Relaxed structures: HgCTe2

In HgCTe2, every Hg atom was replaced by Zn or Cd. Each began in the structure of HgCTe2, and the atoms and the lattice relaxed within its symmetry.

HgCTe2 (R3m), unstable to distortion according to a learned potential, relaxed in rev-vdW-DF2 (VASP):
{"group": "R3m", "cell": {"a": 3.644, "c": 25.097}, "sites": [["C", "3a", 0, 0, 0.9449], ["Hg", "3a", 0, 0, 0.0324], ["Te", "3a", 0, 0, 0.2404], ["Te", "3a", 0, 0, 0.4484]]}

ZnCTe2 (R3m), held on the lattice of HgCTe2, relaxed in rev-vdW-DF2 (VASP):
{"group": "R3m", "cell": {"a": 3.642, "c": 25.16}, "sites": [["C", "3a", 0, 0, 0.9533], ["Te", "3a", 0, 0, 0.2485], ["Te", "3a", 0, 0, 0.4312], ["Zn", "3a", 0, 0, 0.033]]}
